Relaxed structures from a DFT study of Cd on Sn's site in SnO (P4/nmm)

They can include metastable forms and reference structures, such as a clean host or a free molecule. Learned potentials proposed many of the starting structures, and made any amorphous part.

A periodic cell (CdO24Sn23), relaxed in r2SCAN+rVV10:
48
Lattice="7.5891 -3.7946 4.7668 3.7946 7.5891 -4.7668 -3.7946 7.5891 4.7668" pbc="T T T"
Sn 2.827 2.814 -1.142
Sn 2.892 6.693 -1.131
Sn 6.599 6.706 -1.142
Sn 2.875 10.399 -1.133
O 0.972 2.917 -0.021
O 4.76 2.858 -0.006
O 8.511 2.852 0.035
O 2.897 4.778 -0.041
O 6.637 4.792 -0.049
O 10.377 4.752 0.016
O 0.976 6.649 -0.034
O 0.945 10.437 -0.029
O 0.943 14.16 -0.009
O 4.747 6.672 0.067
O 2.859 8.548 0.066
O 6.629 8.548 0.075
O 4.739 10.423 0.056
Sn 4.747 0.943 1.13
Sn 0.978 4.75 1.116
Sn 4.757 4.739 1.139
Sn 8.526 4.778 1.136
Sn 0.955 12.33 1.14
Cd 0.975 0.956 1.238
Sn 0.925 8.539 1.157
Sn 4.746 8.553 1.249
Sn 6.682 -0.98 3.635
Sn 2.783 2.776 3.608
Sn 6.649 2.835 3.581
Sn 2.838 6.633 3.59
Sn 6.618 6.646 3.617
Sn -0.984 6.664 3.628
Sn 2.851 10.438 3.604
Sn 6.652 10.466 3.671
O 4.71 -0.897 4.731
O 4.704 2.819 4.695
O 2.83 4.687 4.694
O 6.623 4.73 4.749
O -0.871 8.533 4.737
O 2.85 8.532 4.748
O 6.655 0.962 4.758
O -0.917 4.709 4.751
O 0.962 6.622 4.751
O 4.713 6.619 4.778
O 6.614 8.527 4.788
Sn 4.77 0.962 5.91
Sn 4.716 4.707 5.88
Sn 0.962 4.754 5.907
Sn 4.723 8.53 5.926

A periodic cell (CdO24Sn23, charge +2), relaxed in r2SCAN+rVV10:
48
Lattice="7.5891 -3.7946 4.7668 3.7946 7.5891 -4.7668 -3.7946 7.5891 4.7668" pbc="T T T"
Sn 3.019 3.014 -1.371
Sn 2.874 6.745 -1.067
Sn 6.535 6.734 -1.136
Sn 2.915 10.341 -1.134
O 4.767 2.843 -0.08
O 2.862 4.792 -0.096
O 6.622 4.801 -0.07
O 0.965 10.437 -0.08
O 2.533 1.279 0.014
O 1.447 2.416 0.02
O 10.36 4.775 0.041
O 0.951 14.157 -0.009
O 8.526 2.857 0.061
O 0.962 6.664 0.056
O 4.718 6.665 0.104
O 2.844 8.549 0.127
O 6.617 8.539 0.13
O 4.733 10.421 0.121
Sn 4.771 4.741 1.134
Sn 8.488 4.787 1.127
Sn 0.985 12.301 1.072
Sn 4.771 1.043 1.168
Sn 1.064 4.792 1.182
Sn 0.899 8.59 1.173
Sn 4.752 8.562 1.305
Cd 0.717 0.691 1.542
Sn 6.601 -1.07 3.582
Sn 6.696 2.816 3.592
Sn -1.08 6.626 3.553
Sn 2.817 6.707 3.614
Sn 6.621 6.659 3.569
Sn 2.911 10.429 3.6
Sn 2.78 2.78 3.658
Sn 6.641 10.467 3.669
O 4.684 -0.886 4.629
O -0.897 4.702 4.621
O 4.784 2.754 4.709
O 6.637 4.746 4.69
O 2.764 4.773 4.712
O 4.726 6.645 4.733
O 0.728 6.86 4.738
O 6.9 0.719 4.755
O 2.865 8.534 4.834
O 6.636 8.528 4.769
Sn 4.788 0.906 5.89
Sn 4.736 4.737 5.851
Sn 0.899 4.801 5.878
Sn 4.771 8.527 5.939

A periodic cell (CdO24Sn23, charge -2), relaxed in r2SCAN+rVV10:
48
Lattice="7.5891 -3.7946 4.7668 3.7946 7.5891 -4.7668 -3.7946 7.5891 4.7668" pbc="T T T"
Sn 2.835 2.857 -1.152
Sn 2.882 6.65 -1.194
Sn 6.656 6.667 -1.22
Sn 2.891 10.422 -1.211
O 0.965 2.941 -0.085
O 10.376 4.717 -0.068
O 0.97 14.124 -0.086
O 4.765 2.9 0.028
O 6.683 4.743 -0.004
O 0.932 6.647 -0.004
O 4.783 6.647 -0.033
O 2.85 8.536 -0.016
O 0.951 10.451 -0.01
O 2.891 4.777 0.052
Sn 4.688 0.953 1.123
Sn 0.954 4.724 1.126
Sn 8.587 4.747 1.121
Sn 0.958 8.549 1.134
Sn 4.78 8.54 1.117
Sn 0.986 12.356 1.138
Sn 4.783 4.773 1.165
Cd 0.978 0.95 1.419
Sn 2.839 2.816 3.549
Sn 6.676 -0.991 3.617
Sn 6.639 2.841 3.611
Sn -0.959 6.643 3.608
Sn 2.82 6.625 3.618
Sn 6.647 6.678 3.62
Sn 2.845 10.444 3.624
Sn 6.677 10.437 3.628
O -0.841 8.546 4.631
O 2.886 0.954 4.736
O 0.98 2.84 4.741
O 6.641 4.77 4.742
O 4.77 -0.932 4.787
O 6.622 0.956 4.754
O 4.773 2.86 4.786
O -0.899 4.716 4.785
O 2.871 4.747 4.772
O 0.955 6.597 4.795
O 4.729 6.654 4.751
O 2.796 8.527 4.754
O 6.616 8.532 4.823
O 4.722 10.392 4.776
Sn 4.768 0.944 5.925
Sn 0.962 4.725 5.937
Sn 4.745 4.743 5.908
Sn 4.72 8.535 5.936

A periodic cell (CdO24Sn23, charge -1, atomic moments summing to 0.6 μB), relaxed in r2SCAN+rVV10:
48
Lattice="7.5891 -3.7946 4.7668 3.7946 7.5891 -4.7668 -3.7946 7.5891 4.7668" pbc="T T T"
Sn 2.875 6.667 -1.167
Sn 6.612 6.69 -1.18
Sn 2.87 10.417 -1.174
Sn 2.814 2.829 -1.141
O 8.506 2.827 0.031
O 0.948 2.925 -0.045
O 4.761 2.872 0
O 10.357 4.742 -0.033
O 2.88 4.762 0.003
O 6.653 4.769 -0.033
O 0.953 6.647 -0.018
O 4.747 6.653 0.018
O 2.843 8.543 0.013
O 6.63 8.552 0.024
O 0.941 10.441 -0.023
O 4.735 10.435 0.019
O 0.931 14.153 -0.042
Sn 4.717 0.949 1.127
Sn 0.954 4.737 1.125
Sn 4.76 4.748 1.145
Sn 8.542 4.767 1.128
Sn 0.936 8.543 1.143
Sn 0.953 12.343 1.134
Sn 4.742 8.549 1.178
Cd 0.953 0.956 1.323
Sn 6.665 -0.977 3.627
Sn 2.795 2.804 3.579
Sn 6.638 2.84 3.595
Sn 2.821 6.628 3.6
Sn -0.992 6.663 3.625
Sn 6.622 6.654 3.616
Sn 2.845 10.438 3.61
Sn 6.646 10.454 3.65
O 4.721 2.842 4.727
O 2.832 4.718 4.732
O -0.88 8.541 4.71
O 2.827 8.526 4.748
O 4.722 -0.901 4.756
O 6.629 0.969 4.761
O -0.925 4.729 4.767
O 6.626 4.744 4.752
O 0.951 6.62 4.766
O 4.712 6.624 4.763
O 6.601 8.519 4.797
Sn 4.752 0.963 5.915
Sn 4.716 4.723 5.893
Sn 0.947 4.75 5.92
Sn 4.714 8.526 5.932

A periodic cell (CdO50Sn49), relaxed in r2SCAN+rVV10:
100
Lattice="0 -11.3837 4.7668 -7.5891 3.7946 9.5336 -11.3837 3.7946 -4.7668" pbc="T T T"
Sn -12.325 -0.963 -1.172
Sn -8.525 -0.964 -1.166
Sn -12.284 2.889 -1.145
Sn -8.579 2.892 -1.142
O -14.208 2.857 -0.053
O -10.428 -4.686 -0.006
O -12.341 -2.837 0.004
O -8.519 -2.839 0.005
O -4.752 -2.84 0.021
O -10.427 -0.964 -0.016
O -2.859 -0.958 0.018
O -6.644 -0.936 0.018
O -12.305 0.979 -0.044
O -8.55 0.979 -0.041
O -4.742 0.966 0.003
O -10.43 2.858 0.062
Sn -10.43 -2.861 1.14
Sn -10.431 0.93 1.142
Sn -14.213 0.965 1.124
Sn -6.652 0.974 1.131
Sn -14.252 4.735 1.148
Sn -6.652 -6.647 1.154
Sn -6.65 -2.847 1.164
Sn -2.846 -2.843 1.163
Sn -2.834 0.955 1.152
Cd -10.433 -6.644 1.276
Sn -0.913 -8.575 3.648
Sn -4.722 -8.53 3.601
Sn -12.289 -4.802 3.624
Sn -8.588 -4.79 3.621
Sn -4.732 -4.738 3.595
Sn -12.333 -0.951 3.591
Sn -8.545 -0.95 3.585
Sn -4.757 -0.95 3.592
Sn -12.329 2.847 3.626
Sn -16.122 2.85 3.623
Sn -8.541 2.853 3.621
O -6.661 -8.511 4.725
O -14.205 -4.776 4.722
O -6.666 -4.754 4.716
O -12.317 -2.885 4.718
O -8.566 -2.88 4.721
O -10.438 -0.949 4.746
O -1.008 -10.436 4.768
O -2.851 -8.523 4.777
O -12.325 -6.651 4.834
O -8.546 -6.637 4.828
O -4.726 -6.622 4.757
O -10.44 -4.764 4.827
O -2.83 -4.727 4.765
O -4.746 -2.842 4.766
O -14.212 -0.964 4.769
O -6.664 -0.965 4.757
O -16.118 0.945 4.771
O -12.328 0.946 4.759
O -8.541 0.948 4.751
O -4.762 0.936 4.75
O -14.22 2.842 4.775
O -10.431 2.845 4.776
O -6.642 2.845 4.761
O -16.11 4.726 4.783
O -12.33 4.732 4.788
O -18.022 6.573 4.765
Sn -6.621 -6.632 5.909
Sn -2.833 -6.637 5.914
Sn -14.213 -2.872 5.898
Sn -6.661 -2.86 5.889
Sn -10.442 -2.837 5.911
Sn -14.22 0.938 5.927
Sn -10.433 0.944 5.917
Sn -6.653 0.943 5.916
Sn -14.231 4.739 5.931
Sn -18.023 4.751 5.92
Sn -10.434 -6.645 5.999
Sn -4.749 -8.546 8.358
Sn -12.341 -4.756 8.398
Sn -16.155 -4.719 8.421
Sn -8.539 -4.746 8.395
Sn -4.733 -4.743 8.385
Sn -16.151 -0.987 8.417
Sn -12.348 -0.945 8.396
Sn -8.547 -0.939 8.392
Sn -12.325 2.847 8.396
Sn -8.506 2.876 8.42
O -4.729 -6.656 9.524
O -8.535 -6.639 9.549
O -10.439 -4.747 9.544
O -6.631 -4.749 9.532
O -16.062 -2.853 9.532
O -12.346 -2.853 9.535
O -8.54 -2.848 9.538
O -10.449 -0.949 9.547
O -6.641 -0.943 9.536
O -14.217 -4.766 9.553
O -14.221 -0.938 9.559
O -8.556 0.939 9.552
Sn -10.431 -6.643 10.709
Sn -6.628 -6.647 10.693
Sn -10.441 -2.851 10.694
Sn -6.637 -2.845 10.691

A periodic cell (CdO50Sn49, charge -1, atomic moments summing to 0.6 μB), relaxed in r2SCAN+rVV10:
100
Lattice="0 -11.3837 4.7668 -7.5891 3.7946 9.5336 -11.3837 3.7946 -4.7668" pbc="T T T"
Sn -12.332 -0.96 -1.169
Sn -8.521 -0.959 -1.166
Sn -12.293 2.876 -1.19
Sn -8.566 2.874 -1.186
O -10.43 -4.665 -0.045
O -12.353 -2.827 0.009
O -8.506 -2.83 0.005
O -4.747 -2.845 -0.005
O -10.428 -0.964 -0.026
O -2.856 -0.967 0.019
O -6.623 -0.934 -0.005
O -12.317 0.952 -0.03
O -8.54 0.952 -0.025
O -4.729 0.961 -0.011
O -10.43 2.842 0.011
O -14.221 2.851 -0.039
Sn -6.668 -6.647 1.138
Sn -10.428 -2.866 1.127
Sn -10.432 0.933 1.13
Sn -14.22 0.962 1.119
Sn -6.64 0.965 1.128
Sn -2.821 0.957 1.137
Sn -14.236 4.737 1.137
Sn -6.64 -2.843 1.155
Sn -2.852 -2.85 1.156
Cd -10.433 -6.64 1.329
Sn -0.916 -8.565 3.633
Sn -4.727 -8.529 3.603
Sn -12.299 -4.782 3.58
Sn -8.574 -4.777 3.579
Sn -4.749 -4.737 3.592
Sn -12.331 -0.954 3.589
Sn -8.539 -0.953 3.586
Sn -4.744 -0.946 3.588
Sn -12.324 2.842 3.607
Sn -8.536 2.847 3.607
Sn -16.123 2.857 3.612
O -1.021 -10.431 4.726
O -6.643 -8.525 4.739
O -14.221 -4.759 4.74
O -6.653 -4.745 4.739
O -12.324 -2.855 4.733
O -8.553 -2.853 4.736
O -6.65 -0.954 4.747
O -10.434 -0.948 4.742
O -8.537 0.948 4.748
O -4.752 0.945 4.75
O -18.026 6.558 4.728
O -2.854 -8.508 4.776
O -12.329 -6.646 4.778
O -8.537 -6.641 4.776
O -4.743 -6.625 4.753
O -10.437 -4.747 4.779
O -2.851 -4.728 4.75
O -4.75 -2.838 4.75
O -14.224 -0.951 4.752
O -12.324 0.944 4.751
O -16.123 0.954 4.762
O -14.214 2.836 4.753
O -10.426 2.84 4.762
O -6.641 2.847 4.755
O -16.104 4.72 4.782
O -12.322 4.728 4.764
Sn -10.434 -6.644 5.929
Sn -6.636 -6.635 5.9
Sn -2.844 -6.63 5.914
Sn -14.217 -2.86 5.898
Sn -6.656 -2.852 5.889
Sn -10.439 -2.841 5.9
Sn -14.222 0.943 5.913
Sn -10.431 0.943 5.911
Sn -6.644 0.944 5.91
Sn -14.226 4.733 5.923
Sn -18.027 4.76 5.905
Sn -4.738 -8.541 8.361
Sn -12.348 -4.755 8.383
Sn -16.159 -4.72 8.403
Sn -8.542 -4.737 8.381
Sn -4.74 -4.736 8.373
Sn -16.153 -0.982 8.398
Sn -12.355 -0.947 8.381
Sn -8.552 -0.937 8.38
Sn -12.313 2.847 8.382
Sn -8.508 2.877 8.404
O -8.536 -6.637 9.528
O -4.739 -6.642 9.518
O -14.217 -4.777 9.546
O -10.441 -4.743 9.528
O -6.639 -4.74 9.526
O -16.053 -2.852 9.489
O -12.354 -2.856 9.52
O -8.544 -2.842 9.53
O -10.458 -0.959 9.526
O -6.645 -0.94 9.517
O -8.569 0.93 9.546
O -14.22 -0.932 9.552
Sn -10.432 -6.643 10.69
Sn -6.633 -6.641 10.68
Sn -10.452 -2.847 10.683
Sn -6.641 -2.835 10.684

A periodic cell (CdO24Sn23), relaxed in HSE06:
48
Lattice="7.5891 -3.7946 4.7668 3.7946 7.5891 -4.7668 -3.7946 7.5891 4.7668" pbc="T T T"
Sn 2.829 2.811 -1.136
Sn 2.893 6.693 -1.113
Sn 6.6 6.704 -1.107
Sn 2.876 10.403 -1.107
O 0.98 2.925 -0.015
O 4.763 2.856 -0.008
O 8.505 2.853 0.035
O 2.891 4.783 -0.048
O 6.63 4.791 -0.048
O 10.374 4.76 0.019
O 0.979 6.648 -0.045
O 0.947 10.431 -0.034
O 0.95 14.161 -0.007
O 4.744 6.668 0.071
O 2.853 8.549 0.063
O 6.627 8.548 0.08
O 4.743 10.424 0.06
Sn 4.749 0.943 1.12
Sn 4.747 4.732 1.122
Sn 0.976 4.755 1.106
Sn 8.525 4.774 1.117
Sn 0.923 8.534 1.14
Sn 0.954 12.329 1.114
Cd 0.978 0.96 1.209
Sn 4.742 8.552 1.231
Sn 6.691 -0.973 3.646
Sn 2.788 2.778 3.64
Sn 6.648 2.834 3.582
Sn 2.837 6.635 3.601
Sn 6.614 6.644 3.634
Sn -0.979 6.667 3.637
Sn 2.852 10.434 3.619
Sn 6.652 10.468 3.693
O 4.711 -0.899 4.726
O 4.707 2.817 4.696
O -0.917 4.708 4.743
O 2.829 4.687 4.695
O 6.62 4.724 4.748
O -0.865 8.534 4.742
O 6.658 0.97 4.758
O 0.97 6.623 4.753
O 4.709 6.617 4.78
O 2.847 8.53 4.75
O 6.607 8.522 4.79
Sn 4.773 0.958 5.891
Sn 4.717 4.709 5.87
Sn 0.955 4.758 5.892
Sn 4.721 8.533 5.912

A periodic cell (CdO24Sn23, charge -1, net moment 1 μB), relaxed in HSE06:
48
Lattice="7.5891 -3.7946 4.7668 3.7946 7.5891 -4.7668 -3.7946 7.5891 4.7668" pbc="T T T"
Sn 6.621 6.685 -1.153
Sn 2.869 10.417 -1.154
Sn 2.809 2.822 -1.127
Sn 2.874 6.667 -1.149
O 8.505 2.83 0.029
O 0.949 2.936 -0.044
O 4.762 2.871 0
O 10.341 4.746 -0.032
O 2.878 4.766 -0.006
O 6.647 4.768 -0.03
O 0.952 6.648 -0.023
O 4.749 6.653 0.014
O 2.842 8.543 0.012
O 6.631 8.553 0.021
O 0.941 10.439 -0.025
O 4.738 10.431 0.016
O 0.937 14.141 -0.04
Sn 4.721 0.95 1.115
Sn 0.957 4.742 1.109
Sn 4.75 4.746 1.125
Sn 8.536 4.766 1.115
Sn 0.935 8.542 1.125
Sn 0.954 12.339 1.118
Sn 4.742 8.547 1.163
Cd 0.95 0.956 1.293
Sn 6.669 -0.978 3.64
Sn 2.802 2.809 3.602
Sn 6.635 2.838 3.609
Sn 2.82 6.629 3.618
Sn -0.992 6.668 3.637
Sn 6.62 6.653 3.633
Sn 2.845 10.437 3.63
Sn 6.653 10.462 3.668
O 4.724 2.842 4.733
O 2.829 4.72 4.737
O -0.869 8.541 4.715
O 2.825 8.526 4.749
O 4.726 -0.903 4.759
O 6.629 0.973 4.763
O -0.927 4.726 4.76
O 6.625 4.743 4.753
O 0.954 6.619 4.769
O 4.711 6.624 4.765
O 6.6 8.518 4.795
Sn 4.753 0.959 5.899
Sn 0.94 4.749 5.902
Sn 4.716 4.725 5.879
Sn 4.715 8.532 5.911

A periodic cell (CdO24Sn23, charge -2), relaxed in HSE06:
48
Lattice="7.5891 -3.7946 4.7668 3.7946 7.5891 -4.7668 -3.7946 7.5891 4.7668" pbc="T T T"
Sn 2.887 6.651 -1.181
Sn 6.655 6.674 -1.203
Sn 2.896 10.42 -1.198
Sn 2.826 2.848 -1.13
O 0.958 2.953 -0.091
O 10.355 4.716 -0.076
O 0.971 14.113 -0.09
O 4.768 2.896 0.023
O 6.684 4.742 -0.003
O 2.89 4.775 0.047
O 0.93 6.648 -0.001
O 4.785 6.645 -0.031
O 2.844 8.535 -0.02
O 0.951 10.449 -0.01
Sn 4.695 0.952 1.105
Sn 0.96 4.722 1.106
Sn 8.584 4.75 1.11
Sn 4.777 4.764 1.138
Sn 4.775 8.541 1.091
Sn 0.957 8.55 1.114
Sn 0.988 12.355 1.114
Cd 0.973 0.95 1.415
Sn 6.675 -0.995 3.634
Sn 2.837 2.813 3.56
Sn 6.637 2.843 3.635
Sn -0.968 6.649 3.623
Sn 2.824 6.624 3.643
Sn 6.648 6.672 3.638
Sn 2.848 10.443 3.648
Sn 6.685 10.443 3.647
O -0.827 8.544 4.633
O 2.889 0.958 4.741
O 0.981 2.842 4.742
O 6.638 4.772 4.749
O 4.77 -0.929 4.795
O 6.623 0.961 4.755
O 4.772 2.861 4.789
O -0.896 4.718 4.783
O 2.865 4.75 4.775
O 0.956 6.6 4.789
O 4.731 6.651 4.754
O 2.804 8.526 4.756
O 6.618 8.526 4.816
O 4.724 10.391 4.78
Sn 4.774 0.945 5.912
Sn 0.958 4.735 5.919
Sn 4.737 4.741 5.891
Sn 4.73 8.535 5.921

A periodic cell (CdO24Sn23, charge +2), relaxed in HSE06:
48
Lattice="7.5891 -3.7946 4.7668 3.7946 7.5891 -4.7668 -3.7946 7.5891 4.7668" pbc="T T T"
Sn 2.978 3.037 -1.273
Sn 6.47 6.761 -1.113
Sn 2.879 10.387 -1.107
Sn 2.828 6.765 -1.036
O 4.754 2.913 -0.081
O 2.748 4.792 -0.062
O 6.599 4.869 -0.06
O 0.917 10.475 -0.093
O 8.504 2.936 0.026
O 0.916 14.176 -0.033
O 0.94 6.723 0.073
O 4.632 6.66 0.117
O 2.803 8.595 0.123
O 4.716 10.451 0.085
O 6.563 8.54 0.152
O 2.024 1.891 0.26
Sn 4.857 0.979 1.105
Sn 4.743 4.748 1.145
Sn 8.474 4.827 1.094
Sn 0.916 12.333 1.062
Sn 0.969 4.924 1.208
Sn 0.858 8.652 1.15
Sn 4.705 8.603 1.29
Cd 0.605 0.682 1.521
Sn 6.494 -0.985 3.525
Sn 6.655 2.845 3.603
Sn -1.027 6.582 3.599
Sn 2.852 6.652 3.603
Sn 6.566 6.678 3.587
Sn 2.878 10.501 3.575
Sn 2.792 2.781 3.656
Sn 6.627 10.512 3.652
O 4.651 -0.825 4.569
O 6.903 0.741 4.729
O 4.795 2.712 4.722
O -0.937 4.712 4.712
O 2.849 4.692 4.712
O 6.593 4.768 4.696
O 0.953 6.67 4.718
O -0.78 8.466 4.738
O 2.871 8.584 4.699
O 6.578 8.558 4.74
O 6.561 -2.727 4.764
O 4.695 6.647 4.786
Sn 4.738 0.91 5.887
Sn 4.733 4.737 5.876
Sn 0.949 4.786 5.865
Sn 4.732 8.582 5.886

A periodic cell (CdO24Sn23), relaxed in DD-RSH-CAM:
48
Lattice="7.5891 -3.7946 4.7668 3.7946 7.5891 -4.7668 -3.7946 7.5891 4.7668" pbc="T T T"
Sn 2.83 2.812 -1.115
Sn 2.89 6.688 -1.094
Sn 6.604 6.699 -1.088
Sn 2.873 10.406 -1.086
O 0.98 2.935 -0.02
O 4.765 2.857 -0.007
O 8.504 2.852 0.034
O 2.892 4.785 -0.043
O 6.629 4.791 -0.045
O 10.364 4.76 0.014
O 0.979 6.648 -0.045
O 0.947 10.43 -0.032
O 0.949 14.151 -0.01
O 4.744 6.668 0.067
O 2.855 8.548 0.06
O 6.627 8.549 0.073
O 4.745 10.423 0.055
Sn 4.752 0.944 1.104
Sn 4.747 4.733 1.105
Sn 0.974 4.757 1.09
Sn 8.524 4.772 1.102
Sn 0.924 8.533 1.121
Sn 0.952 12.327 1.098
Cd 0.978 0.961 1.185
Sn 4.743 8.552 1.211
Sn 6.646 2.834 3.599
Sn 2.837 6.634 3.618
Sn 2.852 10.434 3.636
Sn 6.689 -0.973 3.666
Sn 2.793 2.784 3.657
Sn 6.615 6.642 3.652
Sn -0.979 6.667 3.659
Sn 6.653 10.467 3.713
O 4.709 -0.899 4.73
O 4.706 2.818 4.7
O -0.916 4.706 4.747
O 2.829 4.687 4.699
O 6.619 4.724 4.749
O -0.855 8.534 4.738
O 6.656 0.972 4.758
O 0.972 6.622 4.754
O 4.709 6.617 4.778
O 2.847 8.529 4.75
O 6.607 8.52 4.789
Sn 4.771 0.959 5.872
Sn 4.717 4.711 5.855
Sn 0.956 4.756 5.873
Sn 4.721 8.533 5.893

A periodic cell (CdO24Sn23, charge -1, net moment 1 μB), relaxed in DD-RSH-CAM:
48
Lattice="7.5891 -3.7946 4.7668 3.7946 7.5891 -4.7668 -3.7946 7.5891 4.7668" pbc="T T T"
Sn 2.809 2.821 -1.106
Sn 2.873 6.666 -1.13
Sn 6.622 6.681 -1.134
Sn 2.867 10.419 -1.134
O 8.504 2.83 0.028
O 0.949 2.948 -0.047
O 4.764 2.871 0.001
O 10.329 4.746 -0.034
O 2.878 4.767 -0.005
O 6.646 4.766 -0.028
O 0.951 6.649 -0.025
O 4.75 6.654 0.014
O 2.843 8.543 0.012
O 6.63 8.553 0.018
O 0.94 10.438 -0.026
O 4.739 10.431 0.014
O 0.937 14.13 -0.042
Sn 4.725 0.95 1.099
Sn 0.957 4.746 1.093
Sn 4.749 4.746 1.107
Sn 8.532 4.765 1.1
Sn 0.935 8.542 1.106
Sn 4.744 8.548 1.146
Sn 0.953 12.335 1.101
Cd 0.95 0.957 1.267
Sn 2.805 2.812 3.622
Sn 6.634 2.838 3.626
Sn 2.821 6.629 3.636
Sn 2.845 10.437 3.647
Sn 6.67 -0.979 3.66
Sn -0.993 6.669 3.658
Sn 6.619 6.651 3.651
Sn 6.653 10.462 3.688
O 4.725 2.842 4.735
O 2.829 4.721 4.737
O -0.857 8.541 4.713
O 2.826 8.526 4.749
O 4.725 -0.904 4.761
O 6.628 0.975 4.763
O -0.927 4.726 4.762
O 6.624 4.743 4.753
O 0.956 6.62 4.769
O 4.711 6.624 4.766
O 6.6 8.517 4.793
Sn 4.753 0.959 5.879
Sn 0.94 4.75 5.882
Sn 4.715 4.726 5.863
Sn 4.717 8.533 5.891

A periodic cell (CdO24Sn23, charge -2), relaxed in DD-RSH-CAM:
48
Lattice="7.5891 -3.7946 4.7668 3.7946 7.5891 -4.7668 -3.7946 7.5891 4.7668" pbc="T T T"
Sn 2.886 6.649 -1.164
Sn 6.659 6.671 -1.18
Sn 2.894 10.425 -1.179
Sn 2.826 2.839 -1.125
O 0.959 2.968 -0.096
O 10.339 4.716 -0.089
O 0.966 14.099 -0.096
O 4.775 2.897 0.022
O 6.684 4.737 -0.003
O 2.892 4.771 0.043
O 4.786 6.647 -0.032
O 0.929 6.65 -0.001
O 2.846 8.534 -0.023
O 0.947 10.446 -0.012
Sn 4.704 0.952 1.089
Sn 0.962 4.73 1.089
Sn 4.776 4.761 1.122
Sn 8.58 4.751 1.089
Sn 0.959 8.55 1.102
Sn 4.776 8.542 1.087
Sn 0.986 12.348 1.097
Cd 0.967 0.95 1.417
Sn 6.676 -0.992 3.646
Sn 2.838 2.814 3.582
Sn -0.969 6.656 3.638
Sn 6.637 2.842 3.651
Sn 2.827 6.626 3.654
Sn 6.643 6.668 3.652
Sn 2.853 10.439 3.661
Sn 6.68 10.443 3.652
O -0.816 8.546 4.64
O 2.886 0.959 4.74
O 0.98 2.838 4.74
O 4.771 -0.924 4.798
O 6.619 0.968 4.761
O 4.775 2.866 4.789
O -0.897 4.72 4.784
O 2.865 4.756 4.776
O 6.639 4.772 4.754
O 0.963 6.601 4.789
O 4.729 6.647 4.757
O 2.807 8.524 4.759
O 6.616 8.521 4.81
O 4.722 10.386 4.785
Sn 4.772 0.947 5.896
Sn 0.957 4.738 5.899
Sn 4.735 4.74 5.879
Sn 4.735 8.535 5.904

A periodic cell (CdO24Sn23, charge +2), relaxed in DD-RSH-CAM:
48
Lattice="7.5891 -3.7946 4.7668 3.7946 7.5891 -4.7668 -3.7946 7.5891 4.7668" pbc="T T T"
Sn 3.002 3.041 -1.255
Sn 6.479 6.752 -1.1
Sn 2.874 10.403 -1.095
Sn 2.828 6.768 -1.027
O 4.765 2.912 -0.071
O 2.757 4.796 -0.071
O 6.597 4.867 -0.052
O 0.918 10.477 -0.085
O 8.498 2.927 0.027
O 0.918 14.162 -0.039
O 0.947 6.733 0.065
O 4.637 6.666 0.104
O 6.556 8.544 0.141
O 2.804 8.602 0.108
O 4.713 10.455 0.081
O 2.065 1.855 0.23
Sn 4.863 0.97 1.093
Sn 4.741 4.758 1.129
Sn 8.471 4.813 1.087
Sn 0.865 8.656 1.141
Sn 0.917 12.331 1.055
Sn 0.966 4.946 1.188
Sn 4.699 8.605 1.263
Cd 0.622 0.692 1.499
Sn 6.468 -0.98 3.56
Sn 6.648 2.855 3.61
Sn -1.023 6.576 3.609
Sn 2.837 6.645 3.631
Sn 6.566 6.679 3.608
Sn 2.88 10.499 3.588
Sn 2.79 2.786 3.67
Sn 6.625 10.51 3.664
O 4.643 -0.819 4.593
O 6.885 0.774 4.726
O 4.789 2.717 4.713
O -0.932 4.719 4.723
O 2.844 4.682 4.71
O 6.596 4.771 4.706
O 0.956 6.659 4.727
O 2.867 8.581 4.701
O 6.577 8.557 4.748
O 6.541 -2.741 4.767
O 4.688 6.649 4.779
O -0.76 8.426 4.752
Sn 4.727 4.737 5.848
Sn 4.721 0.927 5.878
Sn 0.955 4.785 5.856
Sn 4.73 8.577 5.869
